Relaxed structures: Pb2BiTaO6

In Pb2BiTaO6, every Pb atom was replaced by Sr, Sn or Ba. Each began in the structure of Pb2BiTaO6, and the atoms and the lattice relaxed within its symmetry.

Pb2BiTaO6 (Amm2), unstable to distortion according to a learned potential, relaxed in r2SCAN+rVV10 (our DFT code):
{"group": "Amm2", "cell": {"a": 8.045, "b": 6.39, "c": 6.378}, "sites": [["Bi", "2b", 0.5, 0, 0.4939], ["O", "4c", 0.2209, 0, 0.5851], ["O", "4d", 0, 0.2303, 0.3003], ["O", "4e", 0.5, 0.2026, 0.8026], ["Pb", "4c", 0.2693, 0, 0.9353], ["Ta", "2a", 0, 0, 0.4737]]}

Sr2BiTaO6 (Amm2), relaxed in r2SCAN (our DFT code):
{"group": "Amm2", "cell": {"a": 7.731, "b": 6.127, "c": 9.755}, "sites": [["Bi", "2b", 0.5, 0, 0.5015], ["O", "4c", 0.1989, 0, 0.5729], ["O", "4d", 0, 0.2493, 0.36], ["O", "4e", 0.5, 0.2476, 0.8661], ["Sr", "4c", 0.2538, 0, 0.8246], ["Ta", "2a", 0, 0, 0.4654]]}

Sr2BiTaO6 (Amm2), relaxed in r2SCAN+rVV10 (our DFT code):
{"group": "Amm2", "cell": {"a": 7.753, "b": 6.12, "c": 9.484}, "sites": [["Bi", "2b", 0.5, 0, 0.5049], ["O", "4c", 0.1996, 0, 0.5723], ["O", "4d", 0, 0.2495, 0.3553], ["O", "4e", 0.5, 0.2477, 0.8657], ["Sr", "4c", 0.2541, 0, 0.8297], ["Ta", "2a", 0, 0, 0.4633]]}

Sn2BiTaO6 (Amm2), unstable to distortion according to a learned potential, relaxed in r2SCAN (our DFT code):
{"group": "Amm2", "cell": {"a": 7.955, "b": 6.585, "c": 6.271}, "sites": [["Bi", "2b", 0.5, 0, 0.4725], ["O", "4c", 0.2262, 0, 0.5969], ["O", "4d", 0, 0.2226, 0.3067], ["O", "4e", 0.5, 0.1893, 0.8056], ["Sn", "4c", 0.2846, 0, 0.9222], ["Ta", "2a", 0, 0, 0.4787]]}

Sn2BiTaO6 (Amm2), unstable to distortion according to a learned potential, relaxed in r2SCAN+rVV10 (our DFT code):
{"group": "Amm2", "cell": {"a": 7.943, "b": 6.569, "c": 6.129}, "sites": [["Bi", "2b", 0.5, 0, 0.469], ["O", "4c", 0.2268, 0, 0.5964], ["O", "4d", 0, 0.2245, 0.3021], ["O", "4e", 0.5, 0.1873, 0.8068], ["Sn", "4c", 0.2847, 0, 0.9283], ["Ta", "2a", 0, 0, 0.4779]]}

Ba2BiTaO6 (Amm2), unstable to distortion according to a learned potential, relaxed in r2SCAN (our DFT code):
{"group": "Amm2", "cell": {"a": 8.312, "b": 6.339, "c": 6.408}, "sites": [["Ba", "4c", 0.2623, 0, 0.9836], ["Bi", "2b", 0.5, 0, 0.5124], ["O", "4c", 0.2153, 0, 0.5702], ["O", "4d", 0, 0.227, 0.2883], ["O", "4e", 0.5, 0.2325, 0.7727], ["Ta", "2a", 0, 0, 0.4722]]}

Ba2BiTaO6 (Amm2), unstable to distortion according to a learned potential, relaxed in PBEsol (VASP):
{"group": "Amm2", "cell": {"a": 8.292, "b": 6.29, "c": 6.37}, "sites": [["Ba", "4c", 0.2621, 0, 0.9791], ["Bi", "2b", 0.5, 0, 0.5104], ["O", "4c", 0.2168, 0, 0.57], ["O", "4d", 0, 0.2301, 0.2863], ["O", "4e", 0.5, 0.2288, 0.7801], ["Ta", "2a", 0, 0, 0.4726]]}

Ba2BiTaO6 (Amm2), unstable to distortion according to a learned potential, relaxed in r2SCAN+rVV10 (our DFT code):
{"group": "Amm2", "cell": {"a": 8.289, "b": 6.301, "c": 6.352}, "sites": [["Ba", "4c", 0.2624, 0, 0.9873], ["Bi", "2b", 0.5, 0, 0.511], ["O", "4c", 0.2161, 0, 0.5699], ["O", "4d", 0, 0.2281, 0.2861], ["O", "4e", 0.5, 0.2328, 0.7714], ["Ta", "2a", 0, 0, 0.4733]]}

Ba2BiTaO6 (Amm2), held on the lattice of Pb2BiTaO6, relaxed in r2SCAN (our DFT code):
{"group": "Amm2", "cell": {"a": 8.053, "b": 6.395, "c": 6.55}, "sites": [["Ba", "4c", 0.262, 0, 0.9805], ["Bi", "2b", 0.5, 0, 0.5121], ["O", "4c", 0.2153, 0, 0.5783], ["O", "4d", 0, 0.2255, 0.2912], ["O", "4e", 0.5, 0.235, 0.7665], ["Ta", "2a", 0, 0, 0.469]]}

Ba2BiTaO6 (Amm2), held on the lattice of Pb2BiTaO6, relaxed in r2SCAN+rVV10 (our DFT code):
{"group": "Amm2", "cell": {"a": 8.045, "b": 6.39, "c": 6.376}, "sites": [["Ba", "4c", 0.2623, 0, 0.989], ["Bi", "2b", 0.5, 0, 0.5096], ["O", "4c", 0.2166, 0, 0.578], ["O", "4d", 0, 0.2243, 0.284], ["O", "4e", 0.5, 0.2333, 0.766], ["Ta", "2a", 0, 0, 0.4701]]}
